Crystal record: Zr3TiTe8 (P2/m)

This crystal was built from Hf3TiTe8 (P2/m; itself made from HfTe2 by substitution) by replacing Hf by Zr.

Method
Structure relaxed by PBE+D3(BJ) in the program GPAW. Also run on that structure: r2SCAN+rVV10 (VASP).

Computing times, on virtual CPUs of a shared server
Method | k-points | One run
PBE+D3(BJ) (GPAW) | 5×8×2 | 3.3 min on 8 CPUs
r2SCAN+rVV10 (VASP) | 5×8×2 | not given
One run is the wall time to compute the 12-atom cell from scratch, at fixed geometry with those k-points, plus any analysis of its bands, orbitals and charges, which differs between methods.

The density of states is a broadened average over interpolated bands, and can be 20% or more from the value at the Fermi level itself. A review of the runs doubts the density of states, as the average over energy may be far from the value at the Fermi level itself, and can even change the other way.

Structure
The crystal is monoclinic, P2/m (No. 10), with a = 6.646 Å, b = 3.823 Å, c = 12.907 Å, β = 90.2°. Its sites are Ti 1h (1/2, 1/2, 1/2); Te 2m (0.334, 0, 0.1418), 2n (0.176, 1/2, 0.3623), 2m (0.344, 0, 0.6336), 2n (0.834, 1/2, 0.1427); Zr 1a (0, 0, 0), 1c (0, 0, 1/2), 1e (1/2, 1/2, 0).

Properties
Property | Method and value
Formation energy (eV/atom) | PBE+D3(BJ) gives −0.839
Volume per atom (Å³) | PBE+D3(BJ) gives 27.33
Density of states within 0.4 eV of E_F (states/eV per atom) | PBE+D3(BJ) gives 0.37, r2SCAN+rVV10 gives 0.30

It has no band gap in PBE+D3(BJ), and the states at the Fermi level are mainly Zr d, Te p and Ti d. Local-orbital optB88-vdW in the program SIESTA disagrees on the volume per atom, giving 30.02 Å³.